Relaxed structures from a DFT study of interstitial Ti in HfO2 (Pca21)

They can include metastable forms and reference structures, such as a clean host or a free molecule. Learned potentials proposed many of the starting structures, and made any amorphous part.

A periodic cell (Hf32O64Ti, charge +4), relaxed in r2SCAN:
97
Lattice="10.4923 0 0 5.2462 -10.0601 0 5.2462 0 -10.1175" pbc="T T T"
Hf 18.536 -6.287 -10.094
Hf 13.339 -6.227 -10.081
Hf 10.688 -3.818 -10.084
Hf 13.336 -1.171 -10.088
O 20.026 -9.946 -8.881
O 9.297 -4.935 -8.857
O 14.541 -4.797 -8.87
O 6.762 -0.181 -8.865
O 14.565 -9.868 -8.842
O 17.194 -5.262 -8.843
O 11.945 -5.185 -8.835
O 11.883 -0.208 -8.815
O 16.296 -7.734 -8.505
O 11.128 -7.813 -8.374
O 6.017 -2.945 -8.38
O 8.603 -2.296 -8.439
O 13.759 -7.15 -8.287
O 11.181 -2.88 -8.275
O 13.881 -2.161 -8.321
O 8.492 -7.46 -8.217
Hf 15.518 -6.096 -7.603
Hf 10.461 -5.966 -7.583
Hf 7.72 -3.917 -7.612
Hf 12.963 -3.794 -7.593
Hf 5.146 -1.407 -7.572
Hf 12.929 -8.879 -7.547
Ti 9.685 -8.702 -7.452
Hf 10.135 -1.257 -7.521
Hf 17.426 -8.853 -7.359
O 19.027 -9.925 -6.52
O 11.063 -9.743 -6.534
O 8.498 -0.208 -6.412
O 6.47 -5.197 -6.308
O 11.76 -5.161 -6.286
O 9.125 -4.89 -6.325
O 14.344 -4.78 -6.302
O 16.276 -9.97 -6.237
O 9.803 -7.342 -6.011
O 7.057 -2.762 -5.959
O 15.001 -7.241 -5.922
O 12.374 -2.749 -5.847
O 4.55 -2.146 -5.777
O 12.415 -7.827 -5.724
O 9.729 -2.297 -5.741
O 7.036 -7.787 -5.612
Hf 13.371 -6.197 -5.058
Hf 8.073 -6.169 -5.043
Hf 5.45 -3.864 -5.048
Hf 10.737 -3.846 -4.993
Hf 13.306 -1.232 -4.963
Hf 8.044 -1.392 -4.868
Hf 10.735 -8.646 -4.696
Hf 15.783 -8.629 -4.675
O 9.389 -9.953 -3.852
O 6.732 -0.106 -3.863
O 14.594 -10.015 -3.764
O 6.745 -5.226 -3.767
O 12.008 -5.231 -3.768
O 9.342 -4.882 -3.784
O 14.62 -4.884 -3.756
O 11.998 -0.106 -3.814
O 8.936 -7.395 -3.519
O 14.162 -7.425 -3.457
O 6.16 -2.78 -3.381
O 11.343 -2.849 -3.284
O 3.459 -2.243 -3.28
O 11.484 -7.772 -3.085
O 8.727 -2.285 -3.145
O 6.169 -7.813 -3.034
Hf 7.865 -8.909 -2.551
Hf 13.093 -8.95 -2.484
Hf 10.4 -6.153 -2.466
Hf 13.046 -3.883 -2.49
Hf 5.172 -1.217 -2.548
Hf 10.437 -1.242 -2.489
Hf 5.144 -6.156 -2.421
Hf 7.762 -3.898 -2.448
O 9.201 -9.9 -1.303
O 9.162 -4.869 -1.259
O 1.364 -0.234 -1.318
O 6.579 -0.247 -1.306
O 14.461 -9.896 -1.245
O 11.797 -5.263 -1.24
O 6.516 -5.205 -1.217
O 3.875 -4.899 -1.229
O 9.789 -7.249 -0.808
O 1.954 -2.861 -0.764
O 4.593 -2.208 -0.802
O 12.49 -7.969 -0.698
O 7.275 -7.923 -0.701
O 4.562 -7.251 -0.719
O 7.208 -2.859 -0.681
O 9.843 -2.183 -0.693
Hf 5.563 -8.943 -0.154
Hf 10.686 -8.944 -0.076
Hf 10.731 -3.875 -0.031
Hf 2.854 -1.177 -0.013

A periodic cell (Hf32O64Ti, charge +2, atomic moments summing to 1.8 μB), relaxed in r2SCAN:
97
Lattice="10.4923 0 0 5.2462 -10.0601 0 5.2462 0 -10.1175" pbc="T T T"
Hf 10.622 -8.867 -10.098
Hf 16.228 -8.893 -10.084
Hf 8.084 -1.318 -10.082
Hf 13.356 -1.204 -10.116
Ti 13.666 -8.638 -9.849
O 12.229 -9.973 -8.963
O 14.828 -10.015 -8.935
O 11.902 -5.188 -8.855
O 17.152 -5.184 -8.856
O 9.285 -4.819 -8.861
O 14.529 -4.826 -8.873
O 19.946 -9.941 -8.815
O 12.132 -0.118 -8.838
O 8.593 -7.204 -8.354
O 13.792 -7.238 -8.392
O 6.018 -2.762 -8.392
O 11.181 -7.846 -8.264
O 16.515 -7.85 -8.303
O 11.228 -2.833 -8.346
O 8.604 -2.204 -8.308
O 13.844 -2.21 -8.298
Hf 10.297 -6.183 -7.584
Hf 15.576 -6.195 -7.613
Hf 7.698 -3.865 -7.581
Hf 12.926 -3.849 -7.562
Hf 18.262 -8.841 -7.513
Hf 5.036 -1.254 -7.497
Hf 10.367 -1.211 -7.549
Hf 12.856 -8.791 -7.316
O 9.037 -9.91 -6.274
O 14.284 -9.912 -6.34
O 6.429 -5.232 -6.335
O 11.688 -5.223 -6.321
O 9.052 -4.843 -6.32
O 14.327 -4.846 -6.339
O 11.676 -0.172 -6.33
O 6.389 -0.147 -6.336
O 14.927 -7.264 -5.899
O 7.123 -7.881 -5.752
O 9.721 -7.232 -5.816
O 12.367 -2.861 -5.796
O 7.109 -2.841 -5.816
O 4.49 -2.21 -5.764
O 9.754 -2.198 -5.775
O 12.312 -7.845 -5.614
Hf 15.864 -8.887 -5.095
Hf 5.408 -3.881 -5.051
Hf 10.573 -8.881 -4.993
Hf 8.024 -6.197 -5.047
Hf 13.285 -6.153 -5.031
Hf 10.632 -3.87 -5.042
Hf 8.021 -1.203 -5.048
Hf 13.239 -1.208 -5.038
O 9.222 -9.885 -3.769
O 14.503 -9.865 -3.811
O 6.643 -5.204 -3.803
O 11.877 -5.235 -3.79
O 9.264 -4.857 -3.797
O 14.516 -4.846 -3.804
O 6.623 -0.195 -3.819
O 11.853 -0.206 -3.828
O 5.93 -7.877 -3.313
O 8.579 -7.217 -3.273
O 13.839 -7.197 -3.275
O 11.191 -2.853 -3.263
O 5.951 -2.836 -3.269
O 8.573 -2.156 -3.262
O 11.158 -7.929 -3.182
O 3.32 -2.182 -3.25
Hf 7.635 -8.903 -2.643
Hf 12.967 -8.898 -2.581
Hf 12.929 -3.869 -2.552
Hf 7.685 -3.82 -2.562
Hf 5.075 -6.211 -2.518
Hf 10.316 -6.223 -2.52
Hf 5.072 -1.173 -2.534
Hf 10.329 -1.153 -2.53
O 9.013 -9.846 -1.262
O 14.328 -9.844 -1.254
O 6.464 -5.162 -1.288
O 11.697 -5.236 -1.264
O 3.839 -4.822 -1.283
O 9.119 -4.779 -1.305
O 6.516 -0.235 -1.282
O 1.184 -0.123 -1.285
O 12.496 -7.833 -0.8
O 7.102 -7.73 -0.839
O 1.919 -2.887 -0.765
O 4.559 -2.176 -0.761
O 4.565 -7.162 -0.717
O 9.736 -7.228 -0.663
O 7.2 -2.872 -0.713
O 9.824 -2.16 -0.742
Hf 8.026 -5.958 -0.053
Hf 13.311 -6.155 -0.009
Hf 5.419 -3.836 -0.007
Hf 10.69 -3.843 -0.022

A periodic cell (Hf32O64Ti), relaxed in r2SCAN:
97
Lattice="10.4923 0 0 5.2462 -10.0601 0 5.2462 0 -10.1175" pbc="T T T"
Hf 15.97 -8.931 -10.088
Hf 10.581 -8.821 -10.068
Hf 18.481 -6.188 -10.111
Hf 10.632 -3.846 -10.07
Hf 15.896 -3.846 -10.104
Hf 13.299 -1.178 -10.089
Ti 13.273 -8.746 -9.97
Hf 8.074 -1.301 -10.033
O 14.584 -9.943 -8.793
O 19.79 -9.885 -8.808
O 11.874 -5.202 -8.822
O 17.111 -5.209 -8.829
O 9.252 -4.856 -8.837
O 14.503 -4.823 -8.836
O 11.944 -0.196 -8.818
O 6.752 -0.119 -8.813
O 13.795 -7.267 -8.419
O 16.456 -7.878 -8.317
O 11.216 -7.84 -8.322
O 8.574 -7.226 -8.329
O 11.211 -2.853 -8.281
O 5.987 -2.815 -8.325
O 8.619 -2.254 -8.273
O 13.835 -2.182 -8.275
Hf 18.2 -8.885 -7.559
Hf 10.304 -6.203 -7.57
Hf 15.528 -6.224 -7.599
Hf 7.673 -3.889 -7.551
Hf 5.076 -1.173 -7.554
Hf 12.934 -3.846 -7.548
Hf 10.336 -1.203 -7.528
Hf 12.946 -8.91 -7.393
O 9.059 -9.886 -6.29
O 14.317 -9.946 -6.252
O 6.407 -5.236 -6.312
O 11.68 -5.218 -6.3
O 9.051 -4.853 -6.306
O 14.306 -4.865 -6.305
O 6.421 -0.182 -6.269
O 11.7 -0.201 -6.299
O 14.945 -7.285 -5.879
O 7.133 -7.883 -5.798
O 9.751 -7.223 -5.807
O 7.155 -2.872 -5.76
O 12.405 -2.867 -5.752
O 4.532 -2.194 -5.78
O 12.344 -7.852 -5.702
O 9.777 -2.204 -5.738
Hf 15.89 -8.906 -5.068
Hf 8.016 -6.204 -5.056
Hf 10.62 -8.876 -5.009
Hf 13.283 -6.195 -5.015
Hf 5.404 -3.87 -5.025
Hf 10.653 -3.869 -5.019
Hf 8.034 -1.218 -4.977
Hf 13.285 -1.193 -5.03
O 9.271 -9.889 -3.771
O 14.54 -9.877 -3.757
O 6.679 -5.202 -3.775
O 11.907 -5.223 -3.769
O 14.559 -4.879 -3.768
O 9.279 -4.844 -3.779
O 6.658 -0.173 -3.768
O 11.888 -0.214 -3.768
O 5.936 -7.858 -3.385
O 8.6 -7.212 -3.329
O 13.833 -7.218 -3.256
O 5.977 -2.815 -3.266
O 3.347 -2.211 -3.258
O 11.182 -7.891 -3.223
O 11.19 -2.85 -3.227
O 8.601 -2.153 -3.192
Hf 7.662 -8.841 -2.582
Hf 12.946 -8.886 -2.514
Hf 5.101 -6.248 -2.462
Hf 10.284 -6.224 -2.507
Hf 12.934 -3.868 -2.518
Hf 7.678 -3.825 -2.514
Hf 5.071 -1.166 -2.5
Hf 10.355 -1.144 -2.478
O 6.391 -5.079 -1.269
O 9.083 -4.804 -1.269
O 9.099 -9.917 -1.226
O 14.323 -9.865 -1.242
O 11.65 -5.24 -1.236
O 3.781 -4.839 -1.245
O 6.489 -0.227 -1.249
O 1.271 -0.035 -1.196
O 6.877 -7.541 -1.029
O 12.352 -7.857 -0.754
O 9.603 -7.296 -0.769
O 12.368 -2.875 -0.752
O 4.415 -7.182 -0.728
O 7.186 -2.849 -0.674
O 4.547 -2.214 -0.737
O 9.819 -2.132 -0.679
Hf 7.98 -6.066 -0.016

A periodic cell (Hf32O64Ti, charge -2), relaxed in r2SCAN:
97
Lattice="10.4923 0 0 5.2462 -10.0601 0 5.2462 0 -10.1175" pbc="T T T"
Hf 15.891 -3.877 -10.109
Hf 8.003 -1.142 -10.097
Hf 13.191 -6.303 -10.01
O 14.458 -9.872 -8.89
O 19.654 -9.9 -8.922
O 17.155 -5.235 -8.853
O 11.965 -5.019 -8.881
O 9.243 -4.77 -8.893
O 11.796 -0.25 -8.881
O 11.734 -10.052 -8.772
O 11.455 -7.442 -8.765
O 14.553 -4.854 -8.843
O 16.408 -7.878 -8.37
O 8.599 -7.207 -8.354
O 5.987 -2.872 -8.332
O 11.168 -2.837 -8.267
O 13.827 -2.197 -8.335
O 8.521 -2.135 -8.28
O 13.858 -7.174 -8.233
Ti 10.155 -8.599 -7.679
Hf 18.059 -8.94 -7.59
Hf 15.591 -6.203 -7.594
Hf 10.363 -6.033 -7.64
Hf 7.694 -3.859 -7.587
Hf 12.988 -3.825 -7.559
Hf 10.28 -1.157 -7.601
Hf 5.07 -1.223 -7.535
Hf 12.907 -8.836 -7.441
O 9.085 -9.931 -6.364
O 14.372 -9.884 -6.315
O 6.513 -5.274 -6.331
O 11.771 -5.248 -6.309
O 9.129 -4.813 -6.328
O 14.381 -4.84 -6.324
O 11.696 -0.262 -6.305
O 6.596 -0.488 -6.205
O 9.832 -7.251 -5.942
O 7.173 -7.927 -5.785
O 15.085 -7.198 -5.771
O 4.536 -2.252 -5.761
O 9.81 -2.205 -5.773
O 7.217 -2.974 -5.726
O 12.43 -2.886 -5.744
O 12.55 -7.938 -5.606
Hf 10.791 -8.974 -5.097
Hf 15.906 -8.91 -5.066
Hf 8.102 -6.243 -5.104
Hf 5.469 -3.9 -5.051
Hf 13.308 -1.186 -5.062
Hf 13.339 -6.186 -5.031
Hf 10.694 -3.873 -5.043
Hf 8.092 -1.231 -5.034
O 9.305 -9.928 -3.832
O 14.551 -9.905 -3.803
O 6.711 -5.261 -3.794
O 11.944 -5.219 -3.779
O 9.321 -4.892 -3.799
O 14.568 -4.857 -3.793
O 11.91 -0.221 -3.806
O 6.704 -0.225 -3.738
O 8.621 -7.264 -3.353
O 5.956 -7.91 -3.291
O 11.216 -7.876 -3.216
O 13.847 -7.202 -3.248
O 5.947 -2.887 -3.236
O 11.198 -2.876 -3.238
O 3.331 -2.191 -3.235
O 8.598 -2.237 -3.223
Hf 7.725 -8.917 -2.605
Hf 12.935 -8.869 -2.532
Hf 5.095 -6.22 -2.543
Hf 10.305 -6.24 -2.497
Hf 7.702 -3.899 -2.499
Hf 12.945 -3.854 -2.502
Hf 5.086 -1.181 -2.533
Hf 10.318 -1.197 -2.518
O 9.072 -9.876 -1.3
O 14.306 -9.908 -1.326
O 11.672 -5.224 -1.261
O 3.822 -4.825 -1.274
O 1.256 -0.28 -1.26
O 6.443 -0.183 -1.263
O 6.402 -5.217 -1.246
O 9.017 -4.892 -1.241
O 7.189 -7.878 -0.923
O 4.466 -7.194 -0.816
O 7.125 -2.827 -0.75
O 12.381 -7.892 -0.724
O 9.74 -7.22 -0.707
O 1.915 -2.876 -0.697
O 9.766 -2.206 -0.73
O 4.493 -2.131 -0.696
Hf 5.435 -8.824 -0.138
Hf 10.62 -8.908 -0.015
Hf 13.284 -6.216 -0.006
Hf 5.419 -3.802 -0.005
Hf 8.033 -1.15 -0.005

A periodic cell (Hf32O64Ti, charge -1, atomic moments summing to 0.8 μB), relaxed in r2SCAN:
97
Lattice="10.4923 0 0 5.2462 -10.0601 0 5.2462 0 -10.1175" pbc="T T T"
Hf 16.009 -8.928 -10.073
Hf 10.651 -8.843 -10.081
Hf 18.492 -6.19 -10.11
Hf 10.63 -3.849 -10.077
Hf 8.066 -1.281 -10.057
Hf 13.308 -1.175 -10.102
Ti 13.441 -8.667 -9.929
O 6.795 -0.075 -8.867
O 14.629 -9.957 -8.793
O 19.814 -9.882 -8.823
O 11.856 -5.21 -8.815
O 17.109 -5.205 -8.832
O 9.244 -4.843 -8.836
O 14.504 -4.799 -8.832
O 11.978 -0.199 -8.812
O 13.796 -7.224 -8.362
O 11.169 -7.859 -8.268
O 16.465 -7.875 -8.305
O 8.553 -7.201 -8.308
O 11.207 -2.854 -8.291
O 5.989 -2.801 -8.339
O 8.603 -2.238 -8.276
O 13.831 -2.176 -8.272
Hf 18.21 -8.879 -7.559
Hf 10.297 -6.2 -7.567
Hf 15.526 -6.215 -7.596
Hf 7.671 -3.881 -7.557
Hf 12.927 -3.847 -7.556
Hf 5.071 -1.175 -7.56
Hf 10.334 -1.199 -7.536
Hf 12.93 -8.898 -7.401
O 9.061 -9.882 -6.298
O 14.326 -9.93 -6.259
O 6.407 -5.23 -6.306
O 11.679 -5.221 -6.296
O 9.043 -4.851 -6.302
O 14.302 -4.855 -6.304
O 6.414 -0.186 -6.284
O 11.705 -0.199 -6.307
O 14.962 -7.262 -5.852
O 7.135 -7.884 -5.796
O 9.749 -7.211 -5.784
O 7.141 -2.866 -5.766
O 12.392 -2.863 -5.763
O 4.523 -2.194 -5.792
O 12.344 -7.86 -5.667
O 9.77 -2.205 -5.739
Hf 15.896 -8.905 -5.067
Hf 10.613 -8.875 -5.005
Hf 8.012 -6.213 -5.04
Hf 13.283 -6.196 -5.015
Hf 5.397 -3.867 -5.023
Hf 10.646 -3.876 -5.019
Hf 8.025 -1.206 -4.997
Hf 13.274 -1.186 -5.036
O 9.268 -9.901 -3.786
O 14.517 -9.875 -3.771
O 6.667 -5.207 -3.771
O 11.9 -5.229 -3.77
O 14.552 -4.882 -3.768
O 9.266 -4.848 -3.781
O 6.646 -0.182 -3.78
O 11.867 -0.236 -3.791
O 5.911 -7.872 -3.368
O 8.586 -7.221 -3.304
O 5.958 -2.824 -3.26
O 3.333 -2.222 -3.275
O 11.171 -7.907 -3.206
O 13.824 -7.21 -3.238
O 11.175 -2.869 -3.232
O 8.569 -2.162 -3.215
Hf 7.646 -8.871 -2.55
Hf 12.945 -8.893 -2.523
Hf 5.099 -6.253 -2.461
Hf 10.269 -6.233 -2.498
Hf 12.927 -3.874 -2.521
Hf 7.672 -3.83 -2.508
Hf 5.051 -1.164 -2.499
Hf 10.338 -1.148 -2.503
O 6.389 -5.09 -1.267
O 9.093 -4.795 -1.274
O 6.502 -0.24 -1.259
O 1.191 -0.139 -1.253
O 9.093 -9.91 -1.234
O 14.322 -9.859 -1.249
O 11.66 -5.245 -1.24
O 3.783 -4.844 -1.248
O 6.914 -7.578 -1.019
O 12.395 -7.858 -0.759
O 12.368 -2.879 -0.759
O 9.659 -7.258 -0.737
O 4.458 -7.175 -0.69
O 7.18 -2.852 -0.676
O 4.543 -2.217 -0.744
O 9.797 -2.152 -0.697
Hf 7.98 -6.068 -0.005
Hf 10.649 -3.85 -0.002

A periodic cell (Hf32O64Ti, charge +1, atomic moments summing to 0.9 μB), relaxed in r2SCAN:
97
Lattice="10.4923 0 0 5.2462 -10.0601 0 5.2462 0 -10.1175" pbc="T T T"
Hf 10.612 -8.852 -10.098
Hf 16.121 -8.903 -10.1
Hf 10.667 -3.845 -10.114
Hf 8.105 -1.271 -10.065
Hf 13.332 -1.189 -10.115
Ti 13.507 -8.659 -9.899
O 14.735 -9.989 -8.895
O 17.145 -5.193 -8.853
O 9.28 -4.83 -8.861
O 14.533 -4.822 -8.857
O 6.862 -0.018 -8.894
O 19.868 -9.903 -8.827
O 11.896 -5.204 -8.846
O 12.05 -0.157 -8.839
O 13.79 -7.252 -8.376
O 6.009 -2.788 -8.359
O 11.18 -7.851 -8.291
O 16.49 -7.862 -8.314
O 8.583 -7.199 -8.338
O 11.233 -2.841 -8.333
O 8.621 -2.22 -8.295
O 13.851 -2.191 -8.297
Hf 18.24 -8.861 -7.55
Hf 10.311 -6.183 -7.587
Hf 15.566 -6.203 -7.608
Hf 7.699 -3.869 -7.58
Hf 12.942 -3.852 -7.574
Hf 10.365 -1.205 -7.556
Hf 5.066 -1.203 -7.543
Hf 12.88 -8.835 -7.349
O 9.055 -9.892 -6.298
O 14.301 -9.917 -6.318
O 6.432 -5.231 -6.333
O 11.695 -5.217 -6.316
O 9.063 -4.84 -6.322
O 14.327 -4.845 -6.328
O 6.403 -0.161 -6.302
O 11.693 -0.18 -6.331
O 14.956 -7.254 -5.876
O 7.142 -7.885 -5.775
O 9.747 -7.216 -5.81
O 7.144 -2.854 -5.794
O 12.393 -2.861 -5.793
O 4.524 -2.195 -5.791
O 9.779 -2.189 -5.761
O 12.334 -7.844 -5.652
Hf 15.877 -8.892 -5.101
Hf 8.031 -6.197 -5.059
Hf 13.272 -1.202 -5.059
Hf 10.598 -8.869 -5.001
Hf 13.294 -6.162 -5.03
Hf 5.418 -3.869 -5.05
Hf 10.651 -3.865 -5.04
Hf 8.037 -1.207 -5.024
O 9.243 -9.886 -3.786
O 14.524 -9.866 -3.797
O 6.666 -5.204 -3.798
O 11.9 -5.222 -3.783
O 9.281 -4.852 -3.798
O 14.544 -4.856 -3.796
O 6.644 -0.182 -3.802
O 11.873 -0.211 -3.826
O 5.936 -7.87 -3.356
O 8.596 -7.218 -3.303
O 13.842 -7.199 -3.265
O 5.97 -2.825 -3.275
O 11.199 -2.848 -3.254
O 3.34 -2.193 -3.274
O 11.175 -7.909 -3.201
O 8.59 -2.155 -3.238
Hf 7.643 -8.885 -2.664
Hf 12.966 -8.887 -2.559
Hf 5.096 -6.215 -2.509
Hf 10.311 -6.213 -2.516
Hf 12.94 -3.857 -2.534
Hf 7.693 -3.83 -2.542
Hf 5.079 -1.168 -2.529
Hf 10.344 -1.151 -2.517
O 9.062 -9.839 -1.275
O 14.336 -9.847 -1.258
O 11.691 -5.235 -1.256
O 6.445 -5.136 -1.286
O 3.828 -4.829 -1.277
O 9.12 -4.79 -1.296
O 6.511 -0.232 -1.278
O 1.222 -0.089 -1.271
O 7.018 -7.675 -0.951
O 12.456 -7.847 -0.778
O 1.911 -2.867 -0.762
O 4.571 -2.186 -0.763
O 9.706 -7.254 -0.694
O 4.523 -7.168 -0.719
O 7.204 -2.861 -0.708
O 9.829 -2.141 -0.72
Hf 13.291 -6.168 -0.007
Hf 8.035 -6.035 -0.032
Hf 10.685 -3.839 -0.013

A periodic cell (Hf32O64Ti, charge +1, atomic moments summing to 2.7 μB), relaxed in r2SCAN:
97
Lattice="10.4923 0 0 5.2462 -10.0601 0 5.2462 0 -10.1175" pbc="T T T"
Hf 10.643 -8.863 -10.106
Hf 16.21 -8.896 -10.065
Hf 8.071 -1.308 -10.091
Hf 13.35 -1.197 -10.116
Ti 13.706 -8.606 -9.88
O 12.224 -9.976 -8.975
O 14.818 -10.014 -8.909
O 17.144 -5.182 -8.854
O 9.274 -4.817 -8.856
O 14.527 -4.803 -8.86
O 19.948 -9.933 -8.823
O 11.882 -5.187 -8.838
O 12.128 -0.13 -8.826
O 8.595 -7.2 -8.35
O 6.02 -2.757 -8.4
O 11.185 -7.833 -8.279
O 16.524 -7.843 -8.296
O 13.824 -7.189 -8.329
O 11.231 -2.83 -8.343
O 8.605 -2.206 -8.307
O 13.845 -2.199 -8.293
Hf 10.299 -6.177 -7.584
Hf 15.568 -6.188 -7.604
Hf 7.694 -3.862 -7.58
Hf 12.932 -3.847 -7.564
Hf 18.263 -8.841 -7.519
Hf 5.044 -1.247 -7.505
Hf 10.368 -1.208 -7.548
Hf 12.873 -8.788 -7.365
O 9.045 -9.904 -6.285
O 14.291 -9.902 -6.335
O 6.435 -5.221 -6.323
O 11.689 -5.218 -6.315
O 9.054 -4.838 -6.316
O 14.326 -4.838 -6.326
O 11.685 -0.173 -6.325
O 6.398 -0.147 -6.345
O 14.956 -7.246 -5.867
O 7.134 -7.88 -5.763
O 9.731 -7.226 -5.819
O 12.371 -2.856 -5.794
O 7.111 -2.832 -5.82
O 4.498 -2.207 -5.771
O 9.756 -2.193 -5.769
O 12.328 -7.846 -5.635
Hf 15.872 -8.886 -5.093
Hf 8.021 -1.192 -5.051
Hf 10.589 -8.88 -5.006
Hf 8.026 -6.199 -5.043
Hf 13.291 -6.164 -5.03
Hf 5.412 -3.876 -5.038
Hf 10.636 -3.87 -5.038
Hf 13.247 -1.199 -5.04
O 9.24 -9.89 -3.79
O 14.504 -9.867 -3.809
O 6.655 -5.207 -3.791
O 11.889 -5.23 -3.791
O 9.27 -4.859 -3.792
O 14.53 -4.858 -3.795
O 6.628 -0.194 -3.82
O 11.857 -0.214 -3.82
O 5.92 -7.88 -3.337
O 8.585 -7.231 -3.289
O 13.835 -7.201 -3.267
O 11.189 -2.857 -3.261
O 5.952 -2.837 -3.265
O 3.324 -2.197 -3.268
O 8.567 -2.162 -3.264
O 11.166 -7.925 -3.198
Hf 7.632 -8.903 -2.606
Hf 12.961 -8.897 -2.574
Hf 5.088 -6.224 -2.509
Hf 10.301 -6.232 -2.511
Hf 12.933 -3.874 -2.549
Hf 7.687 -3.826 -2.539
Hf 5.06 -1.167 -2.529
Hf 10.321 -1.159 -2.537
O 9.001 -9.919 -1.296
O 14.326 -9.845 -1.255
O 11.689 -5.234 -1.264
O 6.437 -5.143 -1.279
O 3.823 -4.831 -1.278
O 9.101 -4.809 -1.292
O 6.512 -0.234 -1.278
O 1.162 -0.14 -1.287
O 7.059 -7.705 -0.923
O 12.49 -7.832 -0.802
O 1.906 -2.884 -0.773
O 4.551 -2.195 -0.762
O 4.55 -7.166 -0.712
O 9.761 -7.233 -0.691
O 7.194 -2.862 -0.708
O 9.808 -2.172 -0.75
Hf 13.3 -6.161 -0.009
Hf 7.995 -6.024 -0.017
Hf 10.671 -3.854 -0.026
Hf 5.413 -3.838 -0.001

A periodic cell (Hf32O64Ti, charge +3, atomic moments summing to 0.9 μB), relaxed in r2SCAN:
97
Lattice="10.4923 0 0 5.2462 -10.0601 0 5.2462 0 -10.1175" pbc="T T T"
Hf 10.692 -8.869 -10.065
Hf 10.663 -3.815 -10.115
Hf 13.436 -1.205 -10.055
Hf 8.047 -1.382 -10.042
Hf 16.475 -8.846 -9.935
Ti 13.888 -8.69 -9.927
O 12.503 -9.787 -9.012
O 9.789 -0.007 -8.999
O 15.04 -0.138 -8.909
O 17.735 -9.95 -8.805
O 11.876 -5.187 -8.828
O 17.136 -5.201 -8.834
O 14.499 -4.87 -8.848
O 9.269 -4.792 -8.83
O 13.804 -7.334 -8.492
O 8.603 -7.221 -8.425
O 6.035 -2.768 -8.435
O 11.226 -2.788 -8.356
O 13.85 -2.267 -8.264
O 8.571 -2.2 -8.266
O 11.19 -7.834 -8.226
O 16.538 -7.798 -8.17
Hf 10.253 -6.189 -7.583
Hf 15.534 -6.169 -7.575
Hf 7.663 -3.887 -7.561
Hf 12.881 -3.856 -7.536
Hf 10.311 -1.254 -7.471
Hf 5.047 -1.356 -7.411
Hf 18.295 -8.661 -7.274
Hf 12.867 -8.662 -7.2
O 14.221 -9.954 -6.354
O 6.37 -0.108 -6.363
O 8.999 -9.992 -6.283
O 6.375 -5.233 -6.295
O 11.618 -5.234 -6.292
O 9.002 -4.877 -6.281
O 14.275 -4.872 -6.306
O 11.614 -0.124 -6.331
O 9.488 -7.391 -5.955
O 14.7 -7.382 -6.013
O 6.992 -2.803 -5.863
O 12.28 -2.85 -5.807
O 4.405 -2.262 -5.678
O 9.669 -2.234 -5.75
O 12.152 -7.782 -5.578
O 17.458 -7.821 -5.608
Hf 15.764 -8.909 -5.071
Hf 10.505 -8.925 -4.994
Hf 7.982 -6.168 -4.96
Hf 13.222 -6.142 -4.98
Hf 5.36 -3.89 -4.984
Hf 10.582 -3.884 -5.002
Hf 7.95 -1.213 -5.045
Hf 13.175 -1.232 -5.014
O 9.151 -9.888 -3.766
O 14.419 -9.88 -3.813
O 6.604 -5.197 -3.755
O 11.832 -5.237 -3.76
O 9.237 -4.884 -3.759
O 14.462 -4.857 -3.779
O 6.542 -0.226 -3.817
O 11.767 -0.221 -3.831
O 5.857 -7.904 -3.252
O 8.553 -7.238 -3.251
O 13.816 -7.223 -3.3
O 11.164 -2.851 -3.263
O 8.525 -2.175 -3.283
O 11.111 -7.952 -3.2
O 5.908 -2.843 -3.221
O 3.276 -2.174 -3.22
Hf 7.566 -8.93 -2.651
Hf 12.923 -8.924 -2.576
Hf 10.309 -6.264 -2.478
Hf 5.037 -6.222 -2.486
Hf 12.891 -3.859 -2.531
Hf 7.665 -3.802 -2.501
Hf 5.028 -1.16 -2.494
Hf 10.275 -1.155 -2.518
O 8.89 -9.909 -1.281
O 6.441 -5.175 -1.256
O 3.832 -4.805 -1.272
O 9.082 -4.83 -1.277
O 1.131 -0.152 -1.269
O 14.303 -9.843 -1.247
O 11.676 -5.227 -1.249
O 6.485 -0.209 -1.234
O 12.531 -7.755 -0.876
O 7.208 -7.777 -0.804
O 12.376 -2.91 -0.751
O 9.783 -2.233 -0.799
O 4.602 -7.149 -0.689
O 7.179 -2.859 -0.683
O 4.507 -2.179 -0.738
O 9.819 -7.259 -0.633
Hf 13.327 -6.118 -0.013
Hf 7.97 -5.971 -0.036
Hf 10.654 -3.874 -0.015
